TiPd2NiGe2 (P-4m2)

TiPd2NiGe2 was derived from ZrPd2NiGe2 (P-4m2; itself made from PdNiGe by substitution) by replacing Zr by Ti.

How was it computed?
The geometry is from r2SCAN (VASP, 500 eV cutoff) under symmetry constraints. Single-point runs followed with RPA@r2SCAN (VASP). Values from PBEsol (GPAW) and the machine-learned potential SevenNet-l3i5 follow a separate relaxation.

Computing times, on virtual CPUs of a shared AMD EPYC server
Method | k-points | One run
r2SCAN (VASP) | 10×10×6 | not given
r2SCAN (GPAW) | 10×10×6 | 5 min on 8 CPUs
PBEsol (GPAW) | 10×10×6 | 99 s on 6 CPUs
RPA@r2SCAN (VASP) | n/a | not given
SevenNet-l3i5 | n/a | under 1 s on 1 CPU
One run is the wall time to compute the 6-atom cell from scratch, at fixed geometry with those k-points, plus any analysis of its bands, orbitals and charges, which differs between methods. The RPA's time for a cell covers about twenty starts of its program, on the primitive cell and several k-meshes, which count as one run.

A machine-learned potential finds that this structure, once disturbed, distorts and gains at least 41 meV per atom. The properties listed below are for a state with no moment on Ni. The RPA's numerical error is about 5 meV per atom in a crystal with a clear gap and 15 in one without, or at times three times that, so it doesn't resolve smaller differences. Its formation energies count from magnetic elements whose own energies can be 0.1 to 0.2 eV per atom off. The density of states is a broadened average over interpolated bands, and can be 20% or more from the value at the Fermi level itself.

Where are the atoms?
{"space_group": "P-4m2 (No. 115)", "abc_angstrom": [3.75, 3.75, 6.441], "angles": [90, 90, 90], "sites": [["Ni", "1b", 0.5, 0.5, 0], ["Ge", "2g", 0.5, 0, 0.2854], ["Ti", "1a", 0, 0, 0], ["Pd", "2g", 0, 0.5, 0.32]]}

What does the calculation predict?
Formation energy (eV/atom): r2SCAN gives −0.321, PBEsol gives −0.375, RPA@r2SCAN gives −0.310, SevenNet-l3i5 gives −0.511
Volume per atom (Å³): r2SCAN gives 15.10, PBEsol gives 14.82, SevenNet-l3i5 gives 14.86
Density of states at E_F (states/eV per atom): r2SCAN gives 1.03, PBEsol gives 1.06

It has no band gap in r2SCAN, and the states at the Fermi level are mainly Ti d, Pd d and Ni d.

What is known of its stability?
At 0 K, SevenNet-l3i5 finds almost no stiffness against one strain.